Trigonal PtCo2Ni2Si10 from first principles

PtCo2Ni2Si10 was built from RuCo2Ni2Si10 (R3m; itself made from CoSi2 by substitution) by replacing Ru by Pt.

We optimised the atoms and lattice with plane-wave r2SCAN in VASP, keeping the symmetry. For comparison we relaxed it with PBEsol (VASP) and the machine-learned potential MACE-MPA-0.

Computing times, on virtual CPUs of a shared Intel Xeon server
Method | k-points | One run
r2SCAN (VASP) | 9×9×9 | 3.5 min on 16 CPUs
PBEsol (VASP) | 9×9×9 | 2.5 min on 6 CPUs
revTPSS (VASP) | 9×9×9 | 13 min on 6 CPUs
MACE-MPA-0 | n/a | under 1 s on 1 CPU
One run is the wall time to compute the 15-atom cell from scratch, at fixed geometry with those k-points, plus any analysis of its bands, orbitals and charges, which differs between methods.

The properties listed below are for a state with no moment on Co or Ni. The density of states is a broadened average over interpolated bands, and can be 20% or more from the value at the Fermi level itself.

Formation energy (eV/atom): r2SCAN gives −0.413, PBEsol gives −0.532, MACE-MPA-0 gives −0.425
Volume per atom (Å³): r2SCAN gives 13.28, PBEsol gives 13.30, MACE-MPA-0 gives 13.78
Bulk modulus (GPa): MACE-MPA-0 gives 172
Density of states within 0.4 eV of E_F (states/eV per atom): r2SCAN gives 0.17, PBEsol gives 0.19

It has no band gap in r2SCAN. The tight-binding model GFN1-xTB disagrees on the volume per atom, giving 15.59 Å³.

At 0 K, MACE-MPA-0 finds no imaginary vibration in a supercell of 60 atoms.

data_PtCo2Ni2Si10
_symmetry_space_group_name_H-M 'R3m'
_symmetry_Int_Tables_number 160
_cell_length_a 3.814
_cell_length_b 3.814
_cell_length_c 47.425
_cell_angle_alpha 90
_cell_angle_beta 90
_cell_angle_gamma 120
loop_
_atom_site_label
_atom_site_fract_x
_atom_site_fract_y
_atom_site_fract_z
Si1 0 0 0.0482
Si2 0 0 0.3489
Si3 0 0 0.4442
Si4 0 0 0.7454
Si5 0 0 0.8535
Si6 0 0 0.1544
Si7 0 0 0.2528
Si8 0 0 0.5537
Si9 0 0 0.6492
Si10 0 0 0.9496
Co1 0 0 0.397
Co2 0 0 0.6012
Ni1 0 0 0.9989
Ni2 0 0 0.2028
Pt1 0 0 0.8001